Relaxed structures: GeO2

In GeO2, one Ge atom in 10 was replaced by Ga or Ag. All runs used one cell of 30 atoms, in which the atoms and the lattice relaxed.

Ga substituting for Ge in GeO2 (I41/amd), 1 in 10, relaxed in PBEsol (VASP):
{"group": "I-4", "cell": {"a": 8.352, "c": 9.105}, "sites": [["Ga", "2a", 0, 0, 0], ["Ge", "2d", 0, 0.5, 0.75], ["Ge", "8g", 0.1001, 0.8025, 0.2499], ["Ge", "8g", 0.1008, 0.3002, 0.4973], ["O", "4e", 0, 0, 0.2147], ["O", "4f", 0, 0.5, 0.5426], ["O", "8g", 0.0977, 0.2994, 0.2893], ["O", "8g", 0.0994, 0.7999, 0.4575], ["O", "8g", 0.1011, 0.3012, 0.7053], ["O", "8g", 0.105, 0.7969, 0.0459]]}

Ag substituting for Ge in GeO2 (I41/amd), 1 in 10, spin-polarized, relaxed in PBEsol (VASP):
{"group": "I-4", "cell": {"a": 8.433, "c": 9.119}, "sites": [["Ag", "2a", 0, 0, 0], ["Ge", "2d", 0, 0.5, 0.75], ["Ge", "8g", 0.0943, 0.2989, 0.4981], ["Ge", "8g", 0.1051, 0.7972, 0.251], ["O", "4e", 0, 0, 0.2149], ["O", "4f", 0, 0.5, 0.5436], ["O", "8g", 0.0951, 0.2985, 0.29], ["O", "8g", 0.0993, 0.3009, 0.7043], ["O", "8g", 0.0999, 0.8025, 0.4561], ["O", "8g", 0.1123, 0.7906, 0.0491]]}
